Crystal record: KEuAu2Al2 (Cm)

The starting structure is that of SrZn2 (Imma), with Sr replaced by equal parts of K and Eu and Zn replaced by equal parts of Au and Al in one ordered arrangement.

Method
Structure relaxed by PBE in a DFT program. Relaxed separately: the machine-learned potential MACE-MPA-0.

Computing times, on virtual CPUs of a shared Intel Xeon (Granite Rapids) server
Method | k-points | One run
PBE | 9×9×7 | 2.6 min on 8 CPUs
MACE-MPA-0 | n/a | under 1 s on 1 CPU
One run is the wall time to compute the 6-atom cell from scratch, at fixed geometry with those k-points, plus any analysis of its bands, orbitals and charges, which differs between methods.

The density of states is a broadened average over interpolated bands, and can be 20% or more from the value at the Fermi level itself. The orbitals' densities at the program's own Fermi level add up to more than the PBE density of states. Two such values in three are over 10% too low, and some by half. PBE: Without U the 4f levels lie too near the Fermi level. Bulk KEuAu2Al2 was computed with parallel spins. At its relaxed geometry under PBE, the lower of two antiparallel starts ends within 15 meV per magnetic atom, so the true order is left open.

Properties
Property | Method and value
Formation energy (eV/atom) | PBE gives −0.369, MACE-MPA-0 gives −0.348
Spin moment per atom (μB) | PBE gives 1.16
Volume per atom (Å³) | PBE gives 24.31, MACE-MPA-0 gives 24.57
Bulk modulus (GPa) | MACE-MPA-0 gives 36
Density of states at E_F (states/eV per atom) | PBE gives 0.71

It has no band gap in PBE.

Stability
At 0 K, MACE-MPA-0 finds no imaginary vibration in a supercell of 48 atoms.

Structure
Monoclinic, Cm (No. 8), with a = 10.873 Å, b = 4.871 Å, c = 7.621 Å, β = 133.7°
Al 2a (0.6643, 0, 0.751), 2a (0.3373, 0, 0.916)
K 2a (0.9239, 0, 0.666)
Eu 2a (0.0620, 0, 0.301)
Au 2a (0.3755, 0, 0.298), 2a (0.6371, 0, 0.068)